Relaxed structures: C

In a sheet of pure C, one C atom in 32 was replaced by Li, B or F. All runs used one cell of 32 atoms, in which the atoms and the in-plane lattice relaxed.

Li substituting for C in a sheet of C, 1 in 32, spin-polarized, relaxed in PBE (VASP):
32
Lattice="9.9034 0 0 -4.9517 8.5768 0 0 0 13" pbc="T T F"
C 3.721 0.718 6.405
C 6.182 0.718 6.405
C 3.716 2.145 6.389
C 6.187 2.145 6.389
C 2.482 2.864 6.405
C 4.952 2.859 6.375
C 7.421 2.864 6.405
C -2.474 4.289 6.397
C 0 4.284 6.423
C 2.474 4.289 6.397
C 4.952 4.286 6.389
C -1.24 5.002 6.412
C 1.24 5.002 6.412
C 3.713 4.995 6.405
C 6.191 4.995 6.405
C -1.242 6.435 6.423
C 1.242 6.435 6.423
C 0 7.15 6.413
C 0 8.575 6.397
C 2.48 0.007 6.482
C 7.424 0.007 6.482
C 1.246 2.144 6.482
C 8.657 2.144 6.482
C 0 2.868 6.472
C 3.718 6.425 6.482
C 6.185 6.425 6.482
C -2.468 7.143 6.472
C 2.468 7.143 6.472
C 1.302 0.752 6.594
C 8.602 0.752 6.594
C 4.952 7.073 6.593
Li 4.952 8.575 8

B substituting for C in a sheet of C, 1 in 32, spin-polarized, relaxed in PBE (VASP):
32
Lattice="9.9228 0 0 -4.9614 8.5934 0 0 0 13" pbc="T T F"
B 0 0 6.5
C 2.502 0.012 6.5
C 7.421 0.012 6.5
C 1.295 0.748 6.5
C 3.733 0.718 6.5
C 6.189 0.718 6.5
C 8.628 0.748 6.5
C 1.261 2.161 6.5
C 3.725 2.15 6.5
C 6.198 2.15 6.5
C 8.662 2.161 6.5
C 0 2.868 6.5
C 2.489 2.874 6.5
C 4.961 2.864 6.5
C 7.434 2.874 6.5
C -2.48 4.297 6.5
C 0 4.291 6.5
C 2.48 4.297 6.5
C 4.961 4.293 6.5
C -1.243 5.011 6.5
C 1.243 5.011 6.5
C 3.717 5.001 6.5
C 6.206 5.001 6.5
C -1.245 6.448 6.5
C 1.245 6.448 6.5
C 3.721 6.421 6.5
C 6.202 6.421 6.5
C 4.961 7.098 6.5
C -2.478 7.16 6.5
C 0 7.164 6.5
C 2.478 7.16 6.5
C 0 8.592 6.5
